Relaxed structures: Cd4TeSeS2

In Cd4TeSeS2, every Cd atom was replaced by Mg or Hg. Each began in the structure of Cd4TeSeS2, and the atoms and the lattice relaxed within its symmetry.

Cd4TeSeS2 (Cm), relaxed in revPBE (SIESTA):
{"group": "Cm", "cell": {"a": 16.147, "b": 4.392, "c": 7.584, "beta": 117.97}, "sites": [["Cd", "2a", 0.0141, 0.5, 0.8355], ["Cd", "2a", 0.242, 0.5, 0.3881], ["Cd", "2a", 0.2508, 0, 0.9336], ["Cd", "2a", 0.4947, 0.5, 0.3442], ["S", "2a", 0.0681, 0, 0.735], ["S", "2a", 0.3102, 0.5, 0.1428], ["Se", "2a", 0.0544, 0.5, 0.2257], ["Te", "2a", 0.3157, 0, 0.6452]]}

Hg4TeSeS2 (Cm), relaxed in revPBE (SIESTA):
{"group": "Cm", "cell": {"a": 16.044, "b": 4.448, "c": 7.569, "beta": 117.87}, "sites": [["Hg", "2a", 0.0132, 0.5, 0.1916], ["Hg", "2a", 0.2379, 0.5, 0.0974], ["Hg", "2a", 0.2579, 0, 0.5825], ["Hg", "2a", 0.4971, 0.5, 0.6369], ["S", "2a", 0.0703, 0, 0.394], ["S", "2a", 0.3104, 0.5, 0.4808], ["Se", "2a", 0.05, 0.5, 0.8728], ["Te", "2a", 0.3134, 0, 0.994]]}

Hg4TeSeS2 (Cm), held on the lattice of Cd4TeSeS2, relaxed in r2SCAN (VASP):
{"group": "Cm", "cell": {"a": 15.957, "b": 4.337, "c": 7.474, "beta": 117.87}, "sites": [["Hg", "2a", 0.0152, 0.5, 0.8198], ["Hg", "2a", 0.2295, 0.5, 0.3908], ["Hg", "2a", 0.2649, 0, 0.9454], ["Hg", "2a", 0.4935, 0.5, 0.3497], ["S", "2a", 0.0755, 0, 0.7384], ["S", "2a", 0.3091, 0.5, 0.1543], ["Se", "2a", 0.0454, 0.5, 0.2109], ["Te", "2a", 0.3168, 0, 0.6407]]}

Hg4TeSeS2 (Cm), held on the lattice of Cd4TeSeS2, relaxed in PBEsol (VASP):
{"group": "Cm", "cell": {"a": 15.826, "b": 4.295, "c": 7.412, "beta": 117.9}, "sites": [["Hg", "2a", 0.0141, 0.5, 0.2079], ["Hg", "2a", 0.2315, 0.5, 0.0735], ["Hg", "2a", 0.2622, 0, 0.5799], ["Hg", "2a", 0.4946, 0.5, 0.6403], ["S", "2a", 0.0748, 0, 0.4114], ["S", "2a", 0.31, 0.5, 0.4656], ["Se", "2a", 0.0464, 0.5, 0.8812], ["Te", "2a", 0.3163, 0, 0.9901]]}

Hg4TeSeS2 (Cm), held on the lattice of Cd4TeSeS2, relaxed in revPBE (SIESTA):
{"group": "Cm", "cell": {"a": 16.148, "b": 4.391, "c": 7.585, "beta": 117.97}, "sites": [["Hg", "2a", 0.0127, 0.5, 0.8329], ["Hg", "2a", 0.2371, 0.5, 0.3797], ["Hg", "2a", 0.2576, 0, 0.9341], ["Hg", "2a", 0.4963, 0.5, 0.3558], ["S", "2a", 0.0709, 0, 0.7434], ["S", "2a", 0.3107, 0.5, 0.1437], ["Se", "2a", 0.0504, 0.5, 0.2239], ["Te", "2a", 0.3143, 0, 0.6366]]}
